Relaxed structures: GaAlNAs

In GaAlNAs, every As atom was replaced by P or Sb. Each began in the structure of GaAlNAs, and the atoms and the lattice relaxed within its symmetry.

GaAlNSb (P3m1), unstable to distortion according to a learned potential, relaxed in PBEsol (VASP):
{"group": "P3m1", "cell": {"a": 3.135, "c": 8.421}, "sites": [["Al", "1a", 0, 0, 0.6474], ["Ga", "1c", "2/3", "1/3", 0.9555], ["N", "1a", 0, 0, 0.8722], ["Sb", "1c", "2/3", "1/3", 0.2769]]}

GaAlNSb (P3m1), held on the lattice of GaAlNAs, relaxed in PBEsol (VASP):
{"group": "P3m1", "cell": {"a": 3.563, "c": 5.996}, "sites": [["Al", "1a", 0, 0, 0.5862], ["Ga", "1c", "2/3", "1/3", 0.9292], ["N", "1a", 0, 0, 0.8878], ["Sb", "1c", "2/3", "1/3", 0.3488]]}
